Crystal record: Li2CdSn (P-6m2)

The starting structure is that of SnCu (P6_3/mmc), with half of the Sn replaced by Cd and Cu replaced by Li in one ordered arrangement.

How was it computed?
VASP relaxed the cell in r2SCAN, with PBE PAW potentials (Li_sv, Cd, Sn_d), a 520 eV cutoff, Gaussian smearing of 0.1 eV. A copy was also relaxed with PBEsol (GPAW).

Computing times, on virtual CPUs of a shared Intel Xeon server
Method | k-points | One run
r2SCAN (VASP) | 10×10×8 | not given
r2SCAN (GPAW) | 10×10×8 | 3 min on 2 CPUs
PBEsol (GPAW) | 10×10×8 | 56 s on 2 CPUs
SCAN (VASP) | 10×10×8 | not given
One run is the wall time to compute the 4-atom cell from scratch, at fixed geometry with those k-points, plus any analysis of its bands, orbitals and charges, which differs between methods.

A machine-learned potential finds that this structure, once disturbed, distorts and gains at least 350 meV per atom. The Fermi velocity is from interpolated bands, which at times puts it 10 to 20% too low. The density of states is a broadened average over interpolated bands, and can be 20% or more from the value at the Fermi level itself.

What does the calculation predict?
Property | Method and value
Formation energy (eV/atom) | r2SCAN gives 0.036, PBEsol gives 0.027
Volume per atom (Å³) | r2SCAN gives 20.99, PBEsol gives 20.48
Density of states at E_F (states/eV per atom) | r2SCAN gives 0.45, PBEsol gives 0.46
Mean Fermi velocity (10⁵ m/s) | r2SCAN gives 9.1, PBEsol gives 8.8

It has no band gap in r2SCAN. The machine-learned potential PET-OMat-S has no result, as its cell changes shape by over a third as it relaxes.

What is known of its stability?
In r2SCAN it is unstable against its elements.

Where are the atoms?
The crystal is hexagonal (P-6m2). Its primitive cell in POSCAR format:
Li2CdSn
1.0
4.4289 0 0
-2.2144 3.8355 0
0 0 4.9431
Li Cd Sn
2 1 1
Direct
0.6667 0.3333 0.7548
0.6667 0.3333 0.2452
0.3333 0.6667 0.5
0 0 0